BaCo2Ge2O8 (P1)

The starting structure is that of BaAl2Si2O8 (P-3), with Al replaced by Co, and Si replaced by Ge.

VASP relaxed the atoms and the lattice in PBE+U, with PBE PAW potentials (O, Co, Ge_d, Ba_sv_GW), a 520 eV cutoff, Gaussian smearing of 0.05 eV, U = 3.32 eV on Co d and 5×5×3 k-points along the computed cell's own vectors. r2SCAN was run once at that geometry, with no U, from the same starting spins. The spins are collinear and spin–orbit coupling is left out, so no moment has an orbital part. An atom's moment is the part within a sphere round it, so the atoms' moments needn't add up to the cell's. In a test, such moments on V to Ni lay typically 0.2 to 0.4 μB from measured ordered moments. In a test, a search of spin orders like the one below ended with antiparallel spins for three in four known antiferromagnets, and with parallel ones for seven in eight ferromagnets.

Computing times, on virtual CPUs of a shared Intel Xeon server
Method | k-points | Work | Runs | Total CPU time
PBE+U (VASP) | 5×5×3 | 1 cell of 13 atoms, relaxed | 39 | 15 h
r2SCAN (VASP) | 5×5×3 | 1 cell of 13 atoms, fixed geometry | 1 | 46 min
A total includes any relaxation, mostly from another method's geometry, and further runs for band edges, spin states, other properties or references, whose cells and meshes can differ.

The PBE+U formation energy is against the pure elements, each relaxed by the same method but with no U on Co. It includes the fitted corrections of Wang et al. (2021) that the Materials Project uses: −0.687 eV for each O and −1.638 eV for each Co. In a test on known compounds, such values lay typically 0.05 eV per atom from measured enthalpies, and over 0.18 in one case of ten. It doesn't show whether the crystal is stable against other compounds.

The crystal is triclinic, P1 (No. 1), with a = 5.469 Å, b = 5.532 Å, c = 8.234 Å, α = 91.1°, β = 90.5°, γ = 119.5°. These and the sites are of the conventional cell, and the computed one has 13 atoms.

Element | Site | Position | Spin moment in PBE+U (μB) | Spin moment in r2SCAN (μB)
O | 1a | 0.6057, 0.3175, 0.5105 | 0.25 | 0.27
O | 1a | 0.2913, 0.6794, 0.4915 | 0.25 | 0.27
O | 1a | 0.4147, 0.0001, 0.1984 | 0.16 | 0.18
O | 1a | 0.0186, 0.4117, 0.1955 | 0.17 | 0.19
O | 1a | 0.6266, 0.6262, 0.2200 | 0.14 | 0.15
O | 1a | 0.6135, 0.9965, 0.7890 | 0.14 | 0.15
O | 1a | 0.9894, 0.5856, 0.7960 | 0.16 | 0.18
O | 1a | 0.4039, 0.3929, 0.8116 | 0.17 | 0.19
Co | 1a | 0.6900, 0.3408, 0.3020 | 3.04 | 3.00
Co | 1a | 0.3289, 0.6431, 0.7019 | 3.04 | 2.99
Ge | 1a | 0.6576, 0.3171, 0.7222 | 0.04 | 0.04
Ge | 1a | 0.3468, 0.6786, 0.2810 | 0.04 | 0.04
Ba | 1a | 0.9943, 0.9848, 0.0021 | 0.01 | 0.01

Net spin moment of the 13-atom cell: PBE+U gives 8.00 μB, r2SCAN gives 8.00 μB
Formation energy: PBE+U gives −1.998 eV/atom
Volume: PBE+U gives 16.66 Å³ per atom

In PBE+U the state given has parallel spins, and a gap at the computed k-points. Its spins started with sizes of 4 μB on Co. The crystal was first relaxed from a start with parallel spins, and two other patterns of signs were then tried at that geometry. The first state was taken further. The nearest other had antiparallel spins that cancel, and lay within 1 meV per atom of Co of it, above or below. So small a difference leaves the true order open. While the symmetry was kept, the lowest of these states had partly filled d levels and no gap. So it was relaxed again with no symmetry, which lets the d orbitals fill otherwise. That lowered it by 52 meV per atom, and gave the structure and values here. The orders weren't compared again. Any distortions of under 0.02 Å were then averaged out. The crystal started in the space group P-3 and ended in P1. That change may belong to this one state at 0 K, and need not be seen in a sample.